Relaxed structures: WTe2

The amount of Nb in a sheet of WTe2 was varied, by putting it in place of one W atom in cells of 36, 24 and 12 atoms. In each cell the atoms and the in-plane lattice relaxed.

A sheet of WTe2, relaxed in PBEsol (VASP):
6
Lattice="6.2475 0 0 0 3.4367 0 0 0 17.191" pbc="T T F"
Te 0.896 0 6.513
Te 4.071 1.718 7.125
W 0.275 1.718 8.495
W 2.504 0 8.697
Te 4.956 0 10.068
Te 1.883 1.718 10.68

Nb substituting for W in a sheet of WTe2, 8.33% Nb, relaxed in PBEsol (VASP):
36
Lattice="-6.2782 10.2609 0 -6.2782 -10.2609 0 0 0 17.191" pbc="T T F"
Te -5.362 -6.818 6.488
Te -5.375 -3.419 6.508
Te -11.64 -0.023 6.488
Te -5.39 0.001 6.516
Te -5.39 3.419 6.516
Te -5.375 6.839 6.508
Te -8.455 -5.134 7.125
Te -8.452 -1.717 7.12
Te -2.176 -1.707 7.125
Te -8.456 1.71 7.128
Te -2.225 1.71 7.084
Te -8.452 5.138 7.12
Nb -6.025 -8.551 8.493
W -6 -5.12 8.497
W -6.002 -1.716 8.498
W -6.009 1.71 8.504
W -6.002 5.136 8.498
W -6 8.54 8.497
W -10.036 -3.421 8.693
W -3.758 -3.42 8.693
W -10.026 -0.019 8.692
W -3.769 -0.005 8.695
W -10.026 3.439 8.692
W -3.769 3.425 8.695
Te -7.602 -6.817 10.094
Te -7.584 -3.423 10.077
Te -7.584 -0.009 10.075
Te -1.324 -0.023 10.094
Te -7.584 3.429 10.075
Te -7.584 6.843 10.077
Te -4.386 -5.129 10.682
Te -10.664 -1.711 10.682
Te -4.391 -1.715 10.682
Te -10.604 1.71 10.688
Te -4.382 1.71 10.68
Te -4.391 5.136 10.682

Nb substituting for W in a sheet of WTe2, 12.5% Nb, relaxed in PBEsol (VASP):
24
Lattice="-6.3032 6.8101 0 -6.3032 -6.8101 0 0 0 17.191" pbc="T T F"
Te -5.379 -3.383 6.486
Te -11.682 -0.022 6.486
Te -5.415 0.009 6.515
Te -5.415 3.396 6.515
Te -8.479 -1.713 7.122
Te -2.176 -1.692 7.122
Te -8.481 1.703 7.129
Te -2.222 1.703 7.071
Nb -6.048 -5.108 8.496
W -6.024 -1.696 8.499
W -6.036 1.703 8.515
W -6.024 5.101 8.499
W -3.761 -3.386 8.688
W -10.064 -0.019 8.688
W -3.782 0.006 8.689
W -3.782 3.399 8.689
Te -7.639 -3.385 10.096
Te -7.622 -0.011 10.087
Te -1.336 -0.02 10.096
Te -7.622 3.416 10.087
Te -10.713 -1.703 10.68
Te -4.41 -1.702 10.68
Te -10.641 1.703 10.688
Te -4.394 1.703 10.686

Nb substituting for W in a sheet of WTe2, 25% Nb, relaxed in PBEsol (VASP):
12
Lattice="0 -6.724 0 6.3577 3.362 0 0 0 17.191" pbc="T T F"
Te 0.953 -3.344 6.479
Te 0.953 -0.018 6.479
Te 4.12 -1.681 7.063
Te 4.177 1.681 7.116
Nb 0.25 -5.043 8.505
W 0.284 -1.681 8.509
W 2.557 -3.354 8.684
W 2.557 -0.008 8.684
Te 5.002 -3.382 10.121
Te 5.002 0.02 10.121
Te 1.93 -5.043 10.703
Te 1.901 -1.681 10.69
